BaTiTe3 (Pm)

BaTiTe3 was modelled from SrTiS3 (Amm2; itself made from BaTiO3 by substitution) by replacing Sr by Ba, then replacing S by Te.

The geometry is from PBE (VASP, 520 eV cutoff) under symmetry constraints.

Computing times, on virtual CPUs of a shared server
Method | k-points | One run
PBE (VASP) | 8×7×7 | 5.5 min on 1 CPU
TPSS (VASP) | 8×7×7 | 5.8 min on 4 CPUs
One run is the wall time to compute the 5-atom cell from scratch, at fixed geometry with those k-points, plus any analysis of its bands, orbitals and charges, which differs between methods.

A machine-learned potential finds that this structure, once disturbed, distorts and gains at least 60 meV per atom. The density of states is a broadened average over interpolated bands, and can be 20% or more from the value at the Fermi level itself. The orbitals' densities at the program's own Fermi level add up to more than the PBE density of states. Two such values in three are over 10% too low, and some by half.

The crystal is monoclinic (Pm). Its primitive cell in extended XYZ format, in Å:
5
Lattice="-5.3865 0 0 0 3.9045 -3.979 0 -3.8886 -3.9633" pbc="T T T"
Te -2.693 -1.878 -5.931
Te -2.693 1.914 -5.907
Te 0 -0.017 -4.419
Ti -2.693 -0.011 -3.591
Ba 0 0.033 -0.168

Method | Formation energy (eV/atom) | Volume per atom (Å³) | Density of states at E_F (states/eV per atom)
PBE | −0.963 | 33.34 | 0.28

It has no band gap in PBE, and the states at the Fermi level are mainly Ti d and Te p. Local-orbital PBE in the program CP2K has no result, as its relaxation didn't settle in 14 steps. The machine-learned potential SevenNet-l3i5 has no result, as it relaxes the crystal to another structure.